Relaxed structures: ScWN3

Films of ScWN3 with (001) faces were cut to different thicknesses. Each has the bulk's composition, and bare surfaces. Indices refer to the conventional cell of the ordered crystal (P21/m). The in-plane lattice was held at the bulk's, and all atoms relaxed.

The (001) surface of ScWN3 (P21/m), 7.5 Å film, relaxed in HSE06 (VASP):
10
Lattice="5.3195 0 0 0 3.4737 0 0 0 18.9363" pbc="T T F"
N 4.774 2.605 6.573
Sc 3.553 0.868 7.092
N 2.213 2.605 7.493
W 0.502 2.605 8.054
N 5.055 0.868 8.632
N 0.73 2.605 10.304
W 5.284 0.868 10.882
N 3.572 0.868 11.444
Sc 2.233 2.605 11.844
N 1.011 0.868 12.364

The (001) surface of ScWN3 (P21/m), 7.5 Å film, relaxed in PBEsol (GPAW):
10
Lattice="5.2845 0 0 0 3.4444 0 0 0 18.9363" pbc="T T F"
N 4.734 2.583 6.558
Sc 3.516 0.861 7.08
N 2.199 2.583 7.484
W 0.486 2.583 8.056
N 4.988 0.861 8.637
N 0.759 2.583 10.3
W 5.261 0.861 10.88
N 3.548 0.861 11.452
Sc 2.231 2.583 11.856
N 1.013 0.861 12.379

The (001) surface of ScWN3 (P21/m), 7.5 Å film, relaxed in r2SCAN (VASP):
10
Lattice="5.3325 0 0 0 3.4758 0 0 0 18.9363" pbc="T T F"
N 4.783 2.607 6.546
Sc 3.548 0.869 7.072
N 2.217 2.607 7.483
W 0.492 2.607 8.043
N 5.049 0.869 8.627
N 0.75 2.607 10.309
W 5.307 0.869 10.893
N 3.583 0.869 11.453
Sc 2.251 2.607 11.864
N 1.017 0.869 12.39

The (001) surface of ScWN3 (P21/m), 15.0 Å film, relaxed in HSE06 (VASP):
20
Lattice="5.3195 0 0 0 3.4737 0 0 0 26.4497" pbc="T T F"
N 4.795 2.605 6.569
Sc 3.568 0.868 7.089
N 2.234 2.605 7.495
W 0.521 2.605 8.051
N 5.075 0.868 8.62
N 0.655 2.605 10.301
W 5.216 0.868 10.84
N 3.488 0.868 11.285
Sc 2.256 2.605 11.93
N 0.86 0.868 12.417
N 2.498 2.605 14.032
Sc 1.102 0.868 14.52
N 5.189 2.605 15.164
W 3.461 2.605 15.61
N 2.704 0.868 16.148
N 3.603 2.605 17.83
W 2.837 0.868 18.399
N 1.124 0.868 18.955
Sc 5.109 2.605 19.361
N 3.882 0.868 19.881

The (001) surface of ScWN3 (P21/m), 15.0 Å film, relaxed in PBEsol (GPAW):
20
Lattice="5.2845 0 0 0 3.4444 0 0 0 26.4497" pbc="T T F"
N 4.738 2.583 6.554
Sc 3.515 0.861 7.077
N 2.205 2.583 7.489
W 0.488 2.583 8.053
N 4.99 0.861 8.623
N 0.655 2.583 10.3
W 5.168 0.861 10.844
N 3.432 0.861 11.291
Sc 2.228 2.583 11.932
N 0.837 0.861 12.433
N 2.499 2.583 14.017
Sc 1.109 0.861 14.518
N 5.189 2.583 15.159
W 3.453 2.583 15.606
N 2.682 0.861 16.15
N 3.631 2.583 17.826
W 2.848 0.861 18.396
N 1.132 0.861 18.961
Sc 5.105 2.583 19.373
N 3.882 0.861 19.896

The (001) surface of ScWN3 (P21/m), 15.0 Å film, relaxed in r2SCAN (VASP):
20
Lattice="5.3325 0 0 0 3.4758 0 0 0 26.4497" pbc="T T F"
N 4.785 2.607 6.526
Sc 3.546 0.869 7.053
N 2.22 2.607 7.47
W 0.494 2.607 8.024
N 5.051 0.869 8.598
N 0.647 2.607 10.29
W 5.214 0.869 10.835
N 3.471 0.869 11.277
Sc 2.254 2.607 11.924
N 0.842 0.869 12.424
N 2.525 2.607 14.026
Sc 1.112 0.869 14.525
N 5.228 2.607 15.173
W 3.485 2.607 15.615
N 2.719 0.869 16.159
N 3.648 2.607 17.852
W 2.873 0.869 18.426
N 1.146 0.869 18.98
Sc 5.153 2.607 19.397
N 3.914 0.869 19.924
